Computed properties of MgZrTa (Cmme)

The starting structure is a calculated one from the Alexandria database (agm005648948).

Method
The geometry is from PBEsol (our DFT code, 420 eV cutoff) under symmetry constraints. Values from the machine-learned potential PET-OMAD-S follow a separate relaxation.

Computing times, on virtual CPUs of a shared AMD EPYC server
Method | k-points | One run
PBEsol (our DFT code) | 14×14×3 | 52 s on 1 CPU
r2SCAN (our DFT code) | 14×14×3 | 61 s on 1 CPU
TM (VASP) | 14×14×3 | not given
HSE06 (our DFT code) | 11×11×3 | 2.2 min on 6 CPUs
HSE12 (our DFT code) | 11×11×3 | 2.1 min on 6 CPUs
PET-OMAD-S | n/a | under 1 s on 1 CPU
One run is the wall time to compute the 6-atom cell from scratch, at fixed geometry with those k-points, plus any analysis of its bands, orbitals and charges, which differs between methods.

The plasma energy is the unscreened one, from the bands' slopes on the Fermi surface, which was sampled on a fine grid of its own, and not on the k-mesh. It is not the plasmon's energy, which is shifted by transitions between bands. Among metals that have been measured, Drude fits to optical data mostly come within 10% of such values for simple and noble metals. They are up to about 40% lower for transition metals and their compounds, and lower still for strongly correlated ones. The mean over directions is a root mean square. Spin-orbit coupling can matter with Ta: in tests on metals with 5d elements, it lowered the plasma energy by 5% typically and 17% at most. The product ρλ of resistivity and mean free path follows from the Fermi surface alone, which was sampled on a fine grid of its own, and not on the k-mesh. It assumes one mean free path λ for all electrons, and gives neither ρ nor λ by itself. The smaller it is, the less resistivity a thin film's or wire's surfaces add. As a guide to real films it is rough: among metals that have been measured, fits to resistivity against thickness match it for some, and are larger for most, at times tenfold. The mean over directions is a harmonic one. Spin-orbit coupling can matter with Ta: in tests on W and Pt, it raised ρλ by 10 to 25%.

Structure
The crystal is orthorhombic, Cmme (No. 67), with a = 3.467 Å, b = 4.802 Å, c = 14.641 Å. Its sites are Mg 4g (0, 3/4, 0.0876); Zr 4g (0, 1/4, 0.2680); Ta 4g (0, 1/4, 0.5734).

Properties
Formation energy (eV/atom): PBEsol gives 0.047, PET-OMAD-S gives 0.036
Volume per atom (Å³): PBEsol gives 20.31, PET-OMAD-S gives 20.27
Drude plasma energy (mean over directions), in eV: PBEsol gives 4.12
Resistivity times mean free path, ρλ (mean over directions), in 10⁻¹⁶ Ω m²: PBEsol gives 12.2

It has no band gap in PBEsol, and the states at the Fermi level are mainly Zr d and Ta d. It has none in HSE06 or HSE12 either.

Stability
At 0 K, PBEsol finds an imaginary vibration in a supercell of 300 atoms, which may only come from too few k-points, though r2SCAN in our DFT code finds no imaginary vibration at the zone centre. In PBEsol it is unstable against its elements.